Crystal record: Ni2AgCu3 (P4/mmm)

Ni2AgCu3 was modelled from Pt2AgCu3 (P4/mmm) by replacing Pt by Ni.

How was it computed?
r2SCAN: meta-GGA DFT, gave the structure
PBEsol: plane-wave DFT, relaxed for itself
PET-OMat-S: machine-learned potential, relaxed for itself

Computing times, on virtual CPUs of a shared AMD EPYC server
Method | k-points | One run
r2SCAN | 14×14×4 | 62 s on 1 CPU
PBEsol | 14×14×4 | 38 s on 1 CPU
r2SCAN+rVV10 | 14×14×4 | 31 s on 1 CPU
PET-OMat-S | n/a | under 1 s on 1 CPU
PBEsol+DMFT (w2dynamics) | 18×18×6 | not given
One run is the wall time to compute the 6-atom cell from scratch, at fixed geometry with those k-points, plus any analysis of its bands, orbitals and charges, which differs between methods. DMFT's k-points and times are for primitive cells, which can have fewer atoms, and one run covers its bands and all the iterations of its loop.

The properties listed below are for a state with no moment on Ni. The density of states is a broadened average over interpolated bands, and can be 20% or more from the value at the Fermi level itself.

Where are the atoms?
The crystal is tetragonal (P4/mmm). Its primitive cell in JSON:
{"lattice_angstrom": [[2.6907, 0.0, 0.0], [0.0, 2.6907, 0.0], [0.0, 0.0, 9.9847]], "species": ["Cu", "Cu", "Cu", "Ag", "Ni", "Ni"], "fractional": [[0.5, 0.5, 0.0], [0.5, 0.5, 0.3059], [0.5, 0.5, 0.6941], [0.0, 0.0, 0.5], [0.0, 0.0, 0.1527], [0.0, 0.0, 0.8473]]}

What is known of its stability?
At 0 K, PBEsol finds no imaginary vibration at the zone centre. In r2SCAN it is unstable against its elements.

What does the calculation predict?
Formation energy (eV/atom): r2SCAN gives 0.117, PBEsol gives 0.087, PET-OMat-S gives 0.077
Volume per atom (Å³): r2SCAN gives 12.05, PBEsol gives 11.88, PET-OMat-S gives 12.40
Bulk modulus (GPa): r2SCAN gives 163, PBEsol gives 173, PET-OMat-S gives 146
Density of states at E_F (states/eV per atom): r2SCAN gives 0.85, PBEsol gives 0.94
Shear modulus (GPa): r2SCAN gives 36, PBEsol gives 50, PET-OMat-S gives 46
Debye temperature from elasticity (K): r2SCAN gives 286, PBEsol gives 333, PET-OMat-S gives 321

It has no band gap in r2SCAN, and the states at the Fermi level are mainly Ni d. Dynamical mean-field theory (PBEsol+DMFT in w2dynamics; U = 8.5 eV and J = 0.93 eV on Ni d) describes the paramagnet at 600 K. Such results depend on U and J. The paramagnet is a Fermi liquid. It has a mass enhancement of 1.8 and no large unscreened d moment.